Relaxed structures: Fe5B2Si

In Fe5B2Si, one Fe atom in 20 (4-fold site) was replaced by Pd or Pb. All runs used one cell of 32 atoms, in which the atoms and the lattice relaxed.

Fe5B2Si (Fmmm), spin-polarized, relaxed in HSE06 (doubtful):
{"group": "Fmmm", "cell": {"a": 7.939, "b": 7.945, "c": 10.39}, "sites": [["B", "8g", 0.1127, 0, 0.5], ["B", "8h", 0, 0.1127, 0], ["Fe", "8e", 0.25, 0.25, 0], ["Fe", "16m", 0, 0.1688, 0.3595], ["Fe", "16n", 0.1691, 0, 0.1404], ["Si", "8f", 0.25, 0.25, 0.25]]}

Pd substituting for Fe (4-fold site) in Fe5B2Si (Fmmm), 1 in 20, spin-polarized, relaxed in PBEsol:
{"group": "C2/m", "cell": {"a": 7.748, "b": 10.139, "c": 7.744, "beta": 90.06}, "sites": [["B", "4i", 0.128, 0.5, 0.252], ["B", "4i", 0.1315, 0, 0.7437], ["B", "4i", 0.244, 0.5, 0.8695], ["B", "4i", 0.2484, 0.5, 0.6286], ["Fe", "2b", 0, 0.5, 0], ["Fe", "2c", 0, 0, 0.5], ["Fe", "2d", 0, 0.5, 0.5], ["Fe", "8j", 0.0819, 0.3635, 0.7499], ["Fe", "8j", 0.0894, 0.1404, 0.2579], ["Fe", "8j", 0.2423, 0.3597, 0.0907], ["Fe", "8j", 0.2495, 0.363, 0.4191], ["Pd", "2a", 0, 0, 0], ["Si", "4g", 0, 0.249, 0], ["Si", "4h", 0, 0.251, 0.5]]}

Pd substituting for Fe (4-fold site) in Fe5B2Si (Fmmm), 1 in 20, spin-polarized, relaxed in HSE06 (doubtful):
{"group": "C2/m", "cell": {"a": 7.962, "b": 10.447, "c": 7.997, "beta": 90.21}, "sites": [["B", "4i", 0.1375, 0, 0.7507], ["B", "4i", 0.1384, 0.5, 0.2511], ["B", "4i", 0.2478, 0.5, 0.6397], ["B", "4i", 0.2483, 0.5, 0.8624], ["Fe", "2b", 0, 0.5, 0], ["Fe", "2c", 0, 0, 0.5], ["Fe", "2d", 0, 0.5, 0.5], ["Fe", "8j", 0.0801, 0.3587, 0.7494], ["Fe", "8j", 0.088, 0.1451, 0.255], ["Fe", "8j", 0.2428, 0.3586, 0.0882], ["Fe", "8j", 0.2496, 0.3609, 0.4219], ["Pd", "2a", 0, 0, 0], ["Si", "4g", 0, 0.2496, 0], ["Si", "4h", 0, 0.2508, 0.5]]}

Pb substituting for Fe (4-fold site) in Fe5B2Si (Fmmm), 1 in 20, spin-polarized, relaxed in PBEsol:
{"group": "C2/m", "cell": {"a": 7.792, "b": 10.218, "c": 7.835, "beta": 90.1}, "sites": [["B", "4i", 0.13, 0.5, 0.7489], ["B", "4i", 0.137, 0, 0.274], ["B", "4i", 0.2251, 0.5, 0.1379], ["B", "4i", 0.2489, 0.5, 0.3702], ["Fe", "2b", 0, 0.5, 0], ["Fe", "2c", 0, 0, 0.5], ["Fe", "2d", 0, 0.5, 0.5], ["Fe", "8j", 0.0766, 0.3631, 0.2562], ["Fe", "8j", 0.092, 0.1413, 0.744], ["Fe", "8j", 0.2466, 0.3627, 0.5764], ["Fe", "8j", 0.2474, 0.358, 0.9045], ["Pb", "2a", 0, 0, 0], ["Si", "4g", 0, 0.2633, 0], ["Si", "4h", 0, 0.2467, 0.5]]}

Pb substituting for Fe (4-fold site) in Fe5B2Si (Fmmm), 1 in 20, spin-polarized, relaxed in HSE06 (doubtful):
{"group": "C2/m", "cell": {"a": 7.989, "b": 10.655, "c": 8.038, "beta": 90.01}, "sites": [["B", "4i", 0.135, 0.5, 0.2529], ["B", "4i", 0.1482, 0, 0.7307], ["B", "4i", 0.232, 0.5, 0.8516], ["B", "4i", 0.2499, 0, 0.3649], ["Fe", "2b", 0, 0.5, 0], ["Fe", "2c", 0, 0, 0.5], ["Fe", "2d", 0, 0.5, 0.5], ["Fe", "8j", 0.0781, 0.3604, 0.747], ["Fe", "8j", 0.0918, 0.1484, 0.2587], ["Fe", "8j", 0.2435, 0.3535, 0.0952], ["Fe", "8j", 0.2499, 0.3616, 0.4257], ["Pb", "2a", 0, 0, 0], ["Si", "4g", 0, 0.2636, 0], ["Si", "4h", 0, 0.2521, 0.5]]}
